Trigonal WSn4S8Se2 from first principles

This crystal was modelled from VSn4S8Se2 (P3m1; itself made from SnS2 by substitution) by replacing V by W.

The geometry is from r2SCAN+rVV10 (VASP, 500 eV cutoff) under symmetry constraints. Single-point runs followed with the hybrid HSE06 (VASP). Values from rev-vdW-DF2 (VASP) follow a separate relaxation.

Computing times, on virtual CPUs of a shared Intel Xeon server
Method | k-points | One run
r2SCAN+rVV10 (VASP) | 10×10×1 | 5.3 min on 12 CPUs
rev-vdW-DF2 (VASP) | 10×10×1 | 5.1 min on 12 CPUs
r2SCAN (VASP) | 10×10×1 | 34 min on 2 CPUs
OFR2 (VASP) | 10×10×1 | 4.4 min on 2 CPUs
HSE06 (VASP) | 10×10×1 | 47 min on 16 CPUs
One run is the wall time to compute the 15-atom cell from scratch, at fixed geometry with those k-points, plus any analysis of its bands, orbitals and charges, which differs between methods. HSE06 (VASP) takes its exact exchange from every second k-point along each axis.

A machine-learned potential finds that this structure, once disturbed, distorts and gains at least 28 meV per atom. The formation energy's elemental references include the S8 molecule. HSE06 tends to make a metal's bands too wide and its moments too large, so a GGA is often nearer to measurement. The density of states is a broadened average over interpolated bands, and can be 20% or more from the value at the Fermi level itself.

data_WSn4S8Se2
_symmetry_space_group_name_H-M 'P3m1'
_symmetry_Int_Tables_number 156
_cell_length_a 3.617
_cell_length_b 3.617
_cell_length_c 29.954
_cell_angle_alpha 90
_cell_angle_beta 90
_cell_angle_gamma 120
loop_
_atom_site_label
_atom_site_fract_x
_atom_site_fract_y
_atom_site_fract_z
S1 0.6667 0.3333 0.1475
S2 0.3333 0.6667 0.2464
S3 0.6667 0.3333 0.3482
S4 0.3333 0.6667 0.447
S5 0.6667 0.3333 0.5485
S6 0.6667 0.3333 0.7575
S7 0.3333 0.6667 0.8564
S8 0.6667 0.3333 0.9521
W1 0 0 0.9959
Se1 0.3333 0.6667 0.0477
Se2 0.3333 0.6667 0.6529
Sn1 0 0 0.1971
Sn2 0 0 0.3977
Sn3 0 0 0.5982
Sn4 0 0 0.807

Formation energy (eV/atom): r2SCAN+rVV10 gives −0.501, rev-vdW-DF2 gives −0.440
Volume per atom (Å³): r2SCAN+rVV10 gives 22.62, rev-vdW-DF2 gives 22.54
Density of states within 0.4 eV of E_F (states/eV per atom): r2SCAN+rVV10 gives 0.14, HSE06 gives 0.08, rev-vdW-DF2 gives 0.18

It has no band gap in r2SCAN+rVV10, and the states at the Fermi level are mainly W d. It has none in HSE06 either.